Computed properties of Hf3Ti3Te4Se2 (R32)

This crystal was derived from ZrTe (P-6m2) by replacing 33.3% of the Te by Se in an ordered pattern, then replacing Zr by Hf, then making a 1 + 1 superlattice of Hf and Ti (0001) planes.

Structure relaxed by r2SCAN in the program VASP. Also run on that structure: revTPSS (VASP). Relaxed separately: PBEsol (VASP) and the machine-learned potential PET-MAD-S 1.6.

Computing times, on virtual CPUs of a shared Intel Xeon server
Method | k-points | One run
r2SCAN (VASP) | 6×6×6 | not given
r2SCAN (GPAW) | 6×6×6 | 16 min on 8 CPUs
PBEsol (VASP) | 6×6×6 | not given
mBEEF (VASP) | 6×6×6 | not given
revTPSS (VASP) | 6×6×6 | not given
HSE06 (VASP) | 3×3×3 | not given
PET-MAD-S 1.6 | n/a | under 1 s on 1 CPU
PBEsol+DMFT (w2dynamics) | 6×6×6 | not given
One run is the wall time to compute the 12-atom cell from scratch, at fixed geometry with those k-points, plus any analysis of its bands, orbitals and charges, which differs between methods. DMFT's k-points and times are for primitive cells, which can have fewer atoms, and one run covers its bands and all the iterations of its loop.

The density of states is a broadened average over interpolated bands, and can be 20% or more from the value at the Fermi level itself.

The crystal is trigonal (R32). Its primitive cell in extended XYZ format, in Å:
12
Lattice="6.3113 0 0 -3.1556 5.4657 0 -3.1556 -1.8219 7.3224" pbc="T T T"
Ti -3.109 5.385 0
Ti 0.047 3.724 0
Ti 3.063 1.822 0
Hf -3.117 1.755 3.661
Hf 0.039 0.067 3.661
Hf -0.077 3.644 3.661
Se 2.104 0 1.787
Se -1.052 1.822 5.535
Te 2.104 3.644 1.801
Te 2.104 0 5.615
Te -1.052 1.822 1.707
Te -4.208 3.644 5.521

Property | r2SCAN | PBEsol | PET-MAD-S 1.6 | revTPSS
Formation energy (eV/atom) | −0.888 | −0.870 | −0.883 | n/a
Volume per atom (Å³) | 21.05 | 20.32 | 20.99 | n/a
Bulk modulus (GPa) | n/a | n/a | 104 | n/a
Density of states within 0.4 eV of E_F (states/eV per atom) | 0.29 | 0.32 | n/a | 0.33

It has no band gap in r2SCAN, and the states at the Fermi level are mainly Ti d and Hf d. Dynamical mean-field theory (PBEsol+DMFT in w2dynamics; U = 3.7 eV and J = 0.57 eV on Ti d; a static U of 3 eV on Se p and 2 eV on Te p) describes the paramagnet at 600 K. Such results depend on U and J, and some true Mott insulators stay metals. The paramagnet is a Fermi liquid. It has a mass enhancement of 1.2 and no large unscreened d moment.

At 0 K, PET-MAD-S 1.6 finds no imaginary vibration in a supercell of 48 atoms.